Relaxed structures: Ga4AsN3

In Ga4AsN3, one Ga atom in 16 was replaced by Al, Si or Ge. All runs used one cell of 32 atoms, in which the atoms and the lattice relaxed.

Al substituting for Ga in Ga4AsN3 (P-43m), 1 in 16, relaxed in PBEsol (VASP):
{"group": "R3m", "cell": {"a": 13.544, "c": 8.318}, "sites": [["Al", "3a", 0, 0, 0.9714], ["As", "3a", 0, 0, 0.2462], ["As", "9b", 0.0006, 0.5003, 0.2501], ["Ga", "9b", 0.0002, 0.5001, 0.9768], ["Ga", "9b", 0.0752, 0.1504, 0.6748], ["Ga", "9b", 0.1814, 0.0907, 0.3413], ["Ga", "18c", 0.0155, 0.257, 0.008], ["N", "9b", 0.0811, 0.1621, 0.9187], ["N", "9b", 0.1671, 0.0835, 0.583], ["N", "18c", 0.0833, 0.4164, 0.9167]]}

Si substituting for Ga in Ga4AsN3 (P-43m), 1 in 16, spin-polarized, relaxed in PBEsol (VASP):
{"group": "R3m", "cell": {"a": 13.508, "c": 8.319}, "sites": [["As", "3a", 0, 0, 0.242], ["As", "9b", 0.0005, 0.5003, 0.2507], ["Ga", "9b", 0.0738, 0.1476, 0.6724], ["Ga", "9b", 0.1671, 0.3342, 0.3082], ["Ga", "9b", 0.1838, 0.0919, 0.3408], ["Ga", "18c", 0.016, 0.2569, 0.0119], ["N", "9b", 0.0748, 0.1496, 0.917], ["N", "9b", 0.1662, 0.0831, 0.5798], ["N", "18c", 0.0834, 0.4157, 0.9179], ["Si", "3a", 0, 0, 0.9722]]}

Ge substituting for Ga in Ga4AsN3 (P-43m), 1 in 16, spin-polarized, relaxed in PBEsol (VASP):
{"group": "R3m", "cell": {"a": 13.571, "c": 8.32}, "sites": [["As", "3a", 0, 0, 0.2528], ["As", "9b", 0.1667, 0.3333, 0.5837], ["Ga", "9b", 0.0744, 0.1487, 0.6713], ["Ga", "9b", 0.167, 0.3339, 0.3081], ["Ga", "9b", 0.1857, 0.0929, 0.3409], ["Ga", "18c", 0.0161, 0.2585, 0.0106], ["Ge", "3a", 0, 0, 0.9777], ["N", "9b", 0.0799, 0.1598, 0.9161], ["N", "9b", 0.1664, 0.0832, 0.5808], ["N", "18c", 0.0833, 0.4162, 0.9172]]}
